Cubic Na16TbNi12 from first principles

The starting structure is that of Mg16LuAl12 (I-43m), with Lu replaced by Tb, Al replaced by Ni, and Mg replaced by Na.

VASP relaxed the atoms and the lattice in PBE, with PBE PAW potentials (Na_pv, Ni_pv, Tb_3), a 520 eV cutoff, Gaussian smearing of 0.1 eV and 4×4×4 k-points along the computed cell's own vectors. The spins are collinear and spin–orbit coupling is left out, so no moment has an orbital part. An atom's moment is the part within a sphere round it, so the atoms' moments needn't add up to the cell's. In a test, a search of spin orders like the one below ended with antiparallel spins for three in four known antiferromagnets, and with parallel ones for seven in eight ferromagnets.

Computing times, on virtual CPUs of a shared server
Method | k-points | Work | Runs | Total CPU time
PBE (VASP) | 4×4×4 | 1 cell of 29 atoms, relaxed | 4 | 9.2 h
A total includes any relaxation, mostly from another method's geometry, and further runs for band edges, spin states, other properties or references, whose cells and meshes can differ.

The 4f electrons of Tb are frozen in the core, as in Tb³⁺, so no computed moment includes theirs. By Hund's rules the free ion has 9 μB, from spin and orbit together, and a crystal's field can lower that. The PBE formation energy is against the pure elements, each relaxed by the same method, and has no fitted corrections. In a test on known compounds, such values lay typically 0.05 eV per atom from measured enthalpies, and over 0.18 in one case of ten.

The crystal is cubic, I-43m (No. 217), with a = 10.362 Å. These and the sites are of the conventional cell, and the computed one has 29 atoms.

Element | Site | Position | Spin moment in PBE, without the 4f electrons of Tb (μB)
Na | 8c | 0.3167, 0.3167, 0.3167 | 0.00
Na | 24g | 0.0478, 0.3592, 0.3592 | 0.00
Ni | 24g | 0.0825, 0.0825, 0.2467 | 0.12
Tb | 2a | 0, 0, 0 | −0.03

Property | Method and value
Net spin moment of the 29-atom cell, without the 4f electrons of Tb | PBE gives 1.07 μB
Formation energy | PBE gives 0.247 eV/atom
Volume | PBE gives 19.18 Å³ per atom

In PBE the state given has parallel spins, and no gap or one of under 0.1 eV. Its spins started with sizes of 1.5 μB on Ni. The crystal was first relaxed from a start with parallel spins, and two other patterns of signs were then tried at that geometry. The first state is the one given. The nearest other had no atom with a moment of 0.1 μB or more, with a net moment of 0.00 μB for this cell, and lay 3 meV per atom of Ni above it. So small a difference leaves the true order open. The relaxation kept the symmetry of the atoms and their starting spins. Any distortions of under 0.02 Å were then averaged out.

As the formation energy is positive, the crystal is unstable against its elements in this method.